Relaxed structures: CdZn3Se4

In CdZn3Se4, one Zn atom in 12 (site 2 of 2) was replaced by Li or In. All runs used one cell of 32 atoms, in which the atoms and the lattice relaxed.

CdZn3Se4 (Pmm2), relaxed in r2SCAN+D3(BJ):
{"group": "Pmm2", "cell": {"a": 4.048, "b": 8.141, "c": 5.762}, "sites": [["Cd", "1b", 0, 0.5, 0.9976], ["Se", "1c", 0.5, 0, 0.2415], ["Se", "1d", 0.5, 0.5, 0.285], ["Se", "2g", 0, 0.2355, 0.7387], ["Zn", "1a", 0, 0, 0.9997], ["Zn", "2h", 0.5, 0.2406, 0.4994]]}

Li substituting for Zn (site 2 of 2) in CdZn3Se4 (Pmm2), 1 in 12, relaxed in r2SCAN:
32
Lattice="8.1412 -0.0013 5.7819 -8.1412 -0.0013 5.7819 0 -8.1926 -5.78" pbc="T T T"
Zn -2.035 -6.225 -2.92
Zn 2.026 -6.216 -2.893
Se -4.067 -6.266 -1.506
Se -0.004 -6.266 -1.506
Se 4.068 -6.258 -1.526
Zn 4.098 -8.169 0.008
Zn 8.114 -8.169 0.008
Cd -4.043 -4.11 0.012
Cd -0.027 -4.11 0.012
Se -6.119 -8.192 1.409
Se 2.048 -8.192 1.409
Se 6.106 -8.146 1.374
Se 6.106 -4.09 1.634
Se -6.111 -4.092 1.653
Se -2.035 -4.141 1.659
Se 2.041 -4.092 1.653
Zn -2.035 -6.246 2.842
Zn 2.045 -6.217 2.889
Li -2.035 -1.962 2.878
Zn 2.041 -1.969 2.927
Se 0.002 -6.259 4.256
Se -4.105 -1.93 4.279
Se 0.035 -1.93 4.279
Se 4.09 -1.933 4.292
Cd -4.079 -4.076 5.744
Cd 0.009 -4.076 5.744
Zn -4.098 -0.032 5.77
Zn 0.027 -0.032 5.77
Se -2.035 -0.036 7.158
Zn -2.035 -1.981 8.671
Zn 2.03 -1.971 8.709
Se -0.019 -1.935 10.073

Li substituting for Zn (site 2 of 2) in CdZn3Se4 (Pmm2), 1 in 12, relaxed in PBEsol:
32
Lattice="8.0901 -0.0016 5.7435 -8.0901 -0.0016 5.7435 0 -8.1348 -5.7413" pbc="T T T"
Zn -2.023 -6.177 -2.901
Zn 2.013 -6.17 -2.874
Se -4.04 -6.22 -1.494
Se -0.005 -6.22 -1.494
Zn 4.071 -8.111 0.01
Zn 8.064 -8.111 0.01
Cd -4.015 -4.083 0.013
Cd -0.031 -4.083 0.013
Se -6.08 -8.136 1.402
Se 2.035 -8.136 1.402
Se 6.068 -8.093 1.37
Se -6.072 -4.063 1.635
Se 2.027 -4.063 1.635
Se 6.068 -4.061 1.615
Se -2.023 -4.105 1.652
Zn -2.023 -6.203 2.824
Zn 2.032 -6.172 2.87
Zn 2.03 -1.958 2.909
Li -2.023 -1.944 2.858
Se -4.047 -6.212 4.229
Se 0.002 -6.212 4.229
Se -4.073 -1.92 4.245
Se 0.028 -1.92 4.245
Se 4.064 -1.924 4.266
Cd -4.055 -4.046 5.706
Cd 0.01 -4.046 5.706
Zn -4.073 -0.033 5.734
Zn 0.028 -0.033 5.734
Se -2.023 -0.036 7.11
Zn -2.023 -1.97 8.613
Zn 2.015 -1.96 8.652
Se -0.019 -1.926 10.01

Li substituting for Zn (site 2 of 2) in CdZn3Se4 (Pmm2), 1 in 12, relaxed in r2SCAN+D3(BJ):
32
Lattice="8.0913 -0.0014 5.75 -8.0913 -0.0014 5.75 0 -8.1446 -5.748" pbc="T T T"
Zn -2.023 -6.191 -2.903
Zn 2.013 -6.18 -2.878
Se -4.041 -6.229 -1.496
Se -0.004 -6.229 -1.496
Se 4.044 -6.224 -1.517
Zn 4.072 -8.124 0.012
Zn 8.065 -8.124 0.012
Cd -4.016 -4.084 0.013
Cd -0.029 -4.084 0.013
Se -6.08 -8.145 1.4
Se 2.034 -8.145 1.4
Se 6.069 -8.107 1.372
Se -6.076 -4.068 1.643
Se 2.031 -4.068 1.643
Se 6.069 -4.068 1.627
Se -2.023 -4.108 1.661
Zn -2.023 -6.209 2.828
Zn 2.033 -6.181 2.872
Zn 2.026 -1.958 2.909
Li -2.023 -1.947 2.861
Se 0.002 -6.225 4.233
Se -4.07 -1.917 4.248
Se 0.025 -1.917 4.248
Se 4.063 -1.921 4.267
Cd -4.052 -4.051 5.707
Cd 0.006 -4.051 5.707
Zn -4.071 -0.032 5.739
Zn 0.025 -0.032 5.739
Se -2.023 -0.035 7.118
Zn -2.023 -1.97 8.623
Zn 2.019 -1.959 8.659
Se -0.017 -1.923 10.017

In substituting for Zn (site 2 of 2) in CdZn3Se4 (Pmm2), 1 in 12, relaxed in r2SCAN:
32
Lattice="8.2204 0.0002 5.8371 -8.2204 0.0002 5.8371 0 -8.2737 -5.8373" pbc="T T T"
Zn 2.048 -6.273 -2.923
Zn -2.055 -6.212 -2.903
Se -4.114 -6.342 -1.534
Se 0.004 -6.342 -1.534
Cd 0.051 -4.152 -0.053
Zn -4.136 -8.246 0.03
Zn 0.026 -8.246 0.03
Zn 4.075 -8.24 -0.044
Cd 4.092 -4.191 0.034
Se 6.165 -8.089 1.301
Se -6.181 -8.259 1.428
Se 2.071 -8.259 1.428
Se -2.055 -4.319 1.541
Se -6.15 -4.131 1.683
Se 2.04 -4.131 1.683
Se 6.165 -4.108 1.661
Zn -2.055 -6.368 2.912
Zn 2.063 -6.273 2.914
In -2.055 -2.001 2.899
Zn 2.125 -1.983 2.91
Se -4.118 -6.31 4.285
Se 0.008 -6.31 4.285
Se 4.14 -1.942 4.327
Se -4.275 -1.965 4.425
Se 0.165 -1.965 4.425
Zn 0.036 -8.239 5.793
Cd 4.06 -4.152 5.784
Cd 0.019 -4.191 5.871
Se -2.055 -0.042 7.229
Zn 1.986 -1.983 8.747
Zn -2.055 -1.99 8.755
Se -0.03 -1.942 10.164

In substituting for Zn (site 2 of 2) in CdZn3Se4 (Pmm2), 1 in 12, relaxed in PBEsol:
32
Lattice="8.1698 0.0002 5.8021 -8.1698 0.0002 5.8021 0 -8.2137 -5.8024" pbc="T T T"
Zn -2.042 -6.171 -2.883
Zn 2.037 -6.228 -2.905
Se -4.089 -6.29 -1.525
Se 0.004 -6.29 -1.525
Cd 0.051 -4.118 -0.054
Zn -4.104 -8.18 0.032
Zn 0.019 -8.18 0.032
Zn 4.046 -8.187 -0.04
Cd 4.068 -4.159 0.033
Se 6.127 -8.05 1.303
Se -6.139 -8.2 1.418
Se 2.054 -8.2 1.418
Se -2.042 -4.274 1.532
Se 6.127 -4.082 1.645
Se -6.112 -4.103 1.664
Se 2.027 -4.103 1.664
Zn -2.042 -6.314 2.906
Zn 2.048 -6.227 2.897
In -2.042 -1.991 2.888
Zn 2.109 -1.971 2.885
Se -4.093 -6.263 4.266
Se 0.008 -6.263 4.266
Se 4.11 -1.932 4.298
Se -4.239 -1.95 4.393
Se 0.154 -1.95 4.393
Cd 4.034 -4.118 5.748
Zn 0.039 -8.187 5.762
Cd 0.017 -4.159 5.835
Se -2.042 -0.033 7.191
Zn -2.042 -1.977 8.702
Zn 1.976 -1.971 8.687
Se -0.026 -1.932 10.1

In substituting for Zn (site 2 of 2) in CdZn3Se4 (Pmm2), 1 in 12, relaxed in r2SCAN+D3(BJ):
32
Lattice="8.1727 0.0001 5.8045 -8.1727 0.0001 5.8045 0 -8.2306 -5.8046" pbc="T T T"
Zn -2.043 -6.179 -2.884
Zn 2.035 -6.24 -2.908
Se -4.091 -6.311 -1.525
Se 0.004 -6.311 -1.525
Cd 0.053 -4.129 -0.055
Zn -4.112 -8.203 0.032
Zn 0.025 -8.203 0.032
Zn 4.05 -8.197 -0.041
Cd 4.07 -4.172 0.031
Se 6.13 -8.039 1.291
Se -6.145 -8.216 1.421
Se 2.059 -8.216 1.421
Se -2.043 -4.303 1.531
Se -6.116 -4.108 1.676
Se 2.03 -4.108 1.676
Se 6.13 -4.086 1.654
Zn -2.043 -6.339 2.896
Zn 2.052 -6.24 2.897
In -2.043 -1.99 2.878
Zn 2.113 -1.971 2.893
Se -4.095 -6.279 4.259
Se 0.009 -6.279 4.259
Se 4.117 -1.93 4.304
Se -4.253 -1.955 4.402
Se 0.167 -1.955 4.402
Cd 4.034 -4.129 5.749
Zn 0.036 -8.197 5.763
Cd 0.017 -4.172 5.835
Se -2.043 -0.045 7.187
Zn -2.043 -1.979 8.707
Zn 1.973 -1.971 8.698
Se -0.031 -1.93 10.109
